Relaxed structures: Bi4Te2Se

A uniaxial stress strained Bi4Te2Se along [1-100]. Positive strain is tensile. Indices refer to the conventional cell of the ordered crystal (R-3m). The atoms and the rest of the lattice relaxed, so that the only stress is the imposed one.

Bi4Te2Se (R-3m), -0.8% uniaxial strain along [1-100], relaxed in PBE+D3(BJ):
{"group": "C2/m", "cell": {"a": 7.539, "b": 4.395, "c": 13.921, "beta": 100.7}, "sites": [["Bi", "4i", 0.146, 0, 0.4379], ["Bi", "4i", 0.2102, 0.5, 0.1299], ["Se", "2a", 0, 0, 0], ["Te", "4i", 0.0807, 0.5, 0.7427]]}

Bi4Te2Se (R-3m), +0.8% uniaxial strain along [1-100], relaxed in PBE+D3(BJ):
{"group": "C2/m", "cell": {"a": 7.66, "b": 4.378, "c": 13.805, "beta": 100.36}, "sites": [["Bi", "4i", 0.146, 0, 0.4379], ["Bi", "4i", 0.2097, 0.5, 0.1298], ["Se", "2a", 0, 0, 0], ["Te", "4i", 0.0812, 0.5, 0.7429]]}

Bi4Te2Se (R-3m), +1.6% uniaxial strain along [1-100], relaxed in PBE+D3(BJ):
{"group": "C2/m", "cell": {"a": 7.721, "b": 4.37, "c": 13.749, "beta": 100.2}, "sites": [["Bi", "4i", 0.1459, 0, 0.4379], ["Bi", "4i", 0.2094, 0.5, 0.1297], ["Se", "2a", 0, 0, 0], ["Te", "4i", 0.0815, 0.5, 0.743]]}

Bi4Te2Se (R-3m), +1.6% uniaxial strain along [1-100], other dimensions held, relaxed in PBE+D3(BJ):
{"group": "C2/m", "cell": {"a": 7.721, "b": 4.388, "c": 13.869, "beta": 100.69}, "sites": [["Bi", "4i", 0.1453, 0, 0.4383], ["Bi", "4i", 0.2102, 0.5, 0.1295], ["Se", "2a", 0, 0, 0], ["Te", "4i", 0.0795, 0.5, 0.7441]]}
